Crystal record: Ca3Pb6BiSb2 (C2/m)

Ca3Pb6BiSb2 was built from CaIn2Bi (P4/mmm) by replacing 66.7% of the Bi by Sb in an ordered pattern, then replacing In by Pb.

The geometry is from PBEsol (our DFT code, 420 eV cutoff) under symmetry constraints. Values from the hybrid HSE06 (our DFT code) and the machine-learned potential PET-OMat-S follow a separate relaxation.

Computing times, on virtual CPUs of a shared AMD EPYC server
Method | k-points | One run
PBEsol (our DFT code) | 5×5×4 | 83 s on 1 CPU
TM (VASP) | 5×5×4 | not given
r2SCAN (our DFT code) | 5×5×4 | 77 s on 1 CPU
HISS (our DFT code) | 5×5×4 | 88 s on 8 CPUs
HSE06 (our DFT code) | 5×5×4 | 1.9 min on 8 CPUs
PET-OMat-S | n/a | 1.1 s on 1 CPU
One run is the wall time to compute the 12-atom cell from scratch, at fixed geometry with those k-points, plus any analysis of its bands, orbitals and charges, which differs between methods.

HSE06 tends to make a metal's bands too wide and its moments too large, so a GGA is often nearer to measurement. The density of states is a broadened average over interpolated bands, and can be 20% or more from the value at the Fermi level itself.

Property | Method and value
Formation energy (eV/atom) | PBEsol gives −0.406, HSE06 gives −0.391, PET-OMat-S gives −0.353
Volume per atom (Å³) | PBEsol gives 28.51, HSE06 gives 29.73, PET-OMat-S gives 30.40
Bulk modulus (GPa) | PBEsol gives 47, PET-OMat-S gives 34
Density of states within 0.4 eV of E_F (states/eV per atom) | PBEsol gives 0.52, HSE06 gives 0.45
Shear modulus (GPa) | PBEsol gives 16, PET-OMat-S gives 8
Debye temperature from elasticity (K) | PBEsol gives 147, PET-OMat-S gives 104

It has no band gap in PBEsol. It has none in HISS or HSE06 either.

At 0 K, PBEsol finds no imaginary vibration at the zone centre.

{"space_group": "C2/m (No. 12)", "abc_angstrom": [12.218, 6.649, 8.45], "angles": [90, 94.54, 90], "sites": [["Ca", "4i", 0.1698, 0, 0.339], ["Ca", "2b", 0, 0.5, 0], ["Pb", "8j", 0.0825, 0.2505, 0.6659], ["Pb", "4e", 0.25, 0.25, 0], ["Sb", "4i", 0.6673, 0, 0.3304], ["Bi", "2a", 0, 0, 0]]}